Computed properties of IrNi (Pm-3m)

This crystal was built from IrAl (Pm-3m) by replacing Al by Ni.

We optimised the atoms and lattice with plane-wave r2SCAN in our DFT code, keeping the symmetry. We then ran PBEsol+SOC (VASP) on the result. For comparison we relaxed it with the hybrid HSE06 (our DFT code) and PBEsol (our DFT code).

Computing times, on virtual CPUs of a shared AMD EPYC server
Method | k-points | One run
r2SCAN (our DFT code) | 13×13×13 | 15 s on 1 CPU
r2SCAN (VASP) | 13×13×13 | not given
PBEsol (our DFT code) | 13×13×13 | 11 s on 1 CPU
PBEsol+SOC (VASP) | 13×13×13 | not given
r2SCAN (our DFT code, second run) | 13×13×13 | 8.6 s on 1 CPU
HSE06 (our DFT code) | 11×11×11 | 27 s on 2 CPUs
HSE12 (our DFT code) | 11×11×11 | 35 s on 2 CPUs
RPA@PBEsol (VASP) | n/a | not given
PBEsol+DMFT (w2dynamics) | 22×22×22 | not given
One run is the wall time to compute the 2-atom cell from scratch, at fixed geometry with those k-points, plus any analysis of its bands, orbitals and charges, which differs between methods. The RPA's time for a cell covers about twenty starts of its program, on the primitive cell and several k-meshes, which count as one run. DMFT's k-points and times are for primitive cells, which can have fewer atoms, and one run covers its bands and all the iterations of its loop.

A machine-learned potential finds that this structure, once disturbed, distorts and gains at least 88 meV per atom. The properties listed below are for a state with no moment on Ni. HSE06 tends to make a metal's bands too wide and its moments too large, so a GGA is often nearer to measurement. The density of states is a broadened average over interpolated bands, and can be 20% or more from the value at the Fermi level itself. A review of the runs doubts the highest phonon at Γ, density of states, formation energy, volume per atom, bulk modulus and shear modulus from HSE06 (our DFT code) and HSE12 (our DFT code), as a missing or small moment may come from starting with too little spin, or none.

{"space_group": "Pm-3m (No. 221)", "abc_angstrom": [2.91, 2.91, 2.91], "angles": [90, 90, 90], "sites": [["Ni", "1b", 0.5, 0.5, 0.5], ["Ir", "1a", 0, 0, 0]]}

At 0 K, r2SCAN finds no imaginary vibration at the zone centre, though PBEsol finds almost no stiffness against one strain. In r2SCAN it is unstable against its elements. The RPA's numerical error is about 5 meV per atom in a crystal with a clear gap and 15 in one without (40 in a magnetic metal), or at times three times that, so it doesn't resolve smaller differences. Its formation energies count from magnetic elements whose own energies can be 0.1 to 0.2 eV per atom off. In RPA@PBEsol (VASP), at the r2SCAN geometry and so with some strain energy, this crystal's formation energy from the elements is 0.124 eV/atom.

Formation energy (eV/atom): r2SCAN gives 0.140, HSE06 gives 0.226, PBEsol gives 0.147
Volume per atom (Å³): r2SCAN gives 12.32, HSE06 gives 12.16, PBEsol gives 12.21
Bulk modulus (GPa): HSE06 gives 314
Density of states at E_F (states/eV per atom): r2SCAN gives 1.04, HSE06 gives 0.75, PBEsol gives 1.16, PBEsol+SOC gives 1.22
Shear modulus (GPa): HSE06 gives 90
Highest phonon at Γ (cm⁻¹): r2SCAN gives 242, HSE06 gives 260, PBEsol gives 242

It has no band gap in r2SCAN, and the states at the Fermi level are mainly Ir d and Ni d. It has none in HSE06 or HSE12 either. VdW-DF2 in the program VASP disagrees on the volume per atom, giving 13.80 Å³. Dynamical mean-field theory (PBEsol+DMFT in w2dynamics; U = 8.5 eV and J = 0.93 eV on Ni d) describes the paramagnet at 600 K. Such results depend on U and J. The paramagnet is a Fermi liquid. It has a mass enhancement of 1.2 and no large unscreened d moment.